Relaxed structures: LaPtPdIn

Films of LaPtPdIn with (10-10) faces were cut to different thicknesses. Each has the bulk's composition, and bare surfaces. The in-plane lattice was held at the bulk's, and all atoms relaxed.

LaPtPdIn (P63mc), relaxed in r2SCAN+SOC:
{"group": "P6_3mc", "cell": {"a": 4.64, "c": 9.446}, "sites": [["In", "2a", 0, 0, 0.2445], ["La", "2b", "1/3", "2/3", 0.0004], ["Pd", "2b", "1/3", "2/3", 0.3279], ["Pt", "2b", "1/3", "2/3", 0.67]]}

The (10-10) surface of LaPtPdIn (P63mc), 4.0 Å film, relaxed in r2SCAN:
8
Lattice="4.6432 0 0 0 9.445 0 0 0 15.6648" pbc="T T F"
La 0 5.154 6.485
Pd 0 1.037 6.589
In 2.322 2.499 7.128
Pt 0 7.908 7.262
Pt 0 3.185 8.403
In 2.322 7.221 8.537
Pd 0 5.759 9.076
La 0 0.431 9.18

The (10-10) surface of LaPtPdIn (P63mc), 4.0 Å film, relaxed in PBEsol:
8
Lattice="4.6157 0 0 0 9.2443 0 0 0 15.6648" pbc="T T F"
La 0 4.982 6.504
Pd 0 1.085 6.598
In 2.308 2.424 7.25
Pt 0 7.753 7.154
In 2.308 7.046 8.415
Pt 0 3.131 8.511
Pd 0 5.707 9.067
La 0 0.36 9.161

The (10-10) surface of LaPtPdIn (P63mc), 4.0 Å film, relaxed in r2SCAN+SOC:
8
Lattice="4.64 0 0 0 9.4454 0 0 0 15.6648" pbc="T T F"
La 0 5.154 6.475
Pd 0 1.034 6.596
In 2.32 2.501 7.136
Pt 0 7.91 7.269
Pt 0 3.187 8.396
In 2.32 7.223 8.529
Pd 0 5.756 9.068
La 0 0.431 9.19

The (10-10) surface of LaPtPdIn (P63mc), 8.0 Å film, relaxed in r2SCAN:
16
Lattice="4.6432 0 0 0 9.445 0 0 0 19.6621" pbc="T T F"
Pd 0 1.319 6.705
La 0 4.842 6.778
Pt 0 8.013 6.786
In 2.322 2.34 7.606
In 2.322 7.206 7.811
Pt 0 3.1 9.038
Pd 0 6.381 9.269
La 0 9.438 9.269
Pd 2.322 1.659 10.393
La 2.322 4.716 10.393
Pt 2.322 7.822 10.624
In 0 2.483 11.851
In 0 7.062 12.056
La 2.322 0.12 12.884
Pt 2.322 3.29 12.876
Pd 2.322 6.042 12.957

The (10-10) surface of LaPtPdIn (P63mc), 8.0 Å film, relaxed in PBEsol:
16
Lattice="4.6157 0 0 0 9.2443 0 0 0 19.6621" pbc="T T F"
Pd 0 1.309 6.726
La 0 4.74 6.761
Pt 0 7.835 6.788
In 2.308 2.282 7.646
In 2.308 7.056 7.826
Pt 0 3.064 9.052
Pd 0 6.207 9.249
La 0 9.239 9.268
Pd 2.308 1.585 10.413
La 2.308 4.617 10.394
Pt 2.308 7.686 10.61
In 0 2.434 11.836
In 0 6.904 12.016
La 2.308 0.117 12.901
Pt 2.308 3.213 12.874
Pd 2.308 5.931 12.936

The (10-10) surface of LaPtPdIn (P63mc), 8.0 Å film, relaxed in r2SCAN+SOC:
16
Lattice="4.64 0 0 0 9.4454 0 0 0 19.6621" pbc="T T F"
Pd 0 1.304 6.712
La 0 4.85 6.772
Pt 0 8.012 6.791
In 2.32 2.338 7.606
In 2.32 7.218 7.817
Pt 0 3.097 9.025
Pd 0 6.385 9.266
La 0 9.437 9.282
Pd 2.32 1.662 10.396
La 2.32 4.714 10.38
Pt 2.32 7.82 10.637
In 0 2.495 11.845
In 0 7.061 12.056
La 2.32 0.127 12.89
Pt 2.32 3.289 12.872
Pd 2.32 6.027 12.95

The (10-10) surface of LaPtPdIn (P63mc), 12.0 Å film, relaxed in r2SCAN:
24
Lattice="4.6432 0 0 0 9.445 0 0 0 23.6593" pbc="T T F"
Pd 0 1.346 6.724
La 0 4.83 6.716
Pt 0 7.992 6.757
In 2.322 2.363 7.68
In 2.322 7.18 7.777
Pt 0 3.199 9.058
Pd 0 6.272 9.198
La 0 9.438 9.218
Pd 2.322 1.682 10.447
La 2.322 4.724 10.477
Pt 2.322 7.796 10.526
In 0 2.414 11.782
In 0 7.137 11.877
Pt 2.322 3.073 13.134
La 2.322 0.001 13.182
Pd 2.322 6.405 13.212
La 0 4.716 14.441
Pd 0 1.549 14.461
Pt 0 7.922 14.601
In 2.322 2.457 15.882
In 2.322 7.085 15.98
La 0 0.107 16.943
Pt 0 3.269 16.903
Pd 0 6.069 16.936

The (10-10) surface of LaPtPdIn (P63mc), 12.0 Å film, relaxed in PBEsol:
24
Lattice="4.6157 0 0 0 9.2443 0 0 0 23.6593" pbc="T T F"
Pd 0 1.332 6.749
La 0 4.725 6.731
Pt 0 7.82 6.779
In 2.308 2.299 7.719
In 2.308 7.028 7.81
Pt 0 3.136 9.082
La 0 0.001 9.235
Pd 0 6.135 9.207
Pd 2.308 1.609 10.469
La 2.308 4.625 10.479
Pt 2.308 7.661 10.538
In 0 2.363 11.787
In 0 6.985 11.872
Pt 2.308 3.039 13.122
La 2.308 0.003 13.18
Pd 2.308 6.231 13.19
La 0 4.623 14.425
Pd 0 1.513 14.453
Pt 0 7.758 14.577
In 2.308 2.406 15.849
In 2.308 6.921 15.94
La 0 0.103 16.928
Pt 0 3.198 16.881
Pd 0 5.954 16.91

The (10-10) surface of LaPtPdIn (P63mc), 12.0 Å film, relaxed in r2SCAN+SOC:
24
Lattice="4.64 0 0 0 9.4454 0 0 0 23.6593" pbc="T T F"
Pd 0 1.338 6.733
La 0 4.839 6.715
Pt 0 7.994 6.761
In 2.32 2.365 7.682
In 2.32 7.19 7.782
Pt 0 3.192 9.05
Pd 0 6.273 9.199
La 0 9.436 9.23
Pd 2.32 1.684 10.447
La 2.32 4.721 10.475
Pt 2.32 7.787 10.53
In 0 2.419 11.778
In 0 7.142 11.881
Pt 2.32 3.064 13.13
Pd 2.32 6.407 13.212
La 2.32 9.444 13.184
La 0 4.713 14.43
Pd 0 1.55 14.46
Pt 0 7.915 14.609
In 2.32 2.468 15.878
In 2.32 7.088 15.977
La 0 0.116 16.944
Pt 0 3.271 16.898
Pd 0 6.06 16.926
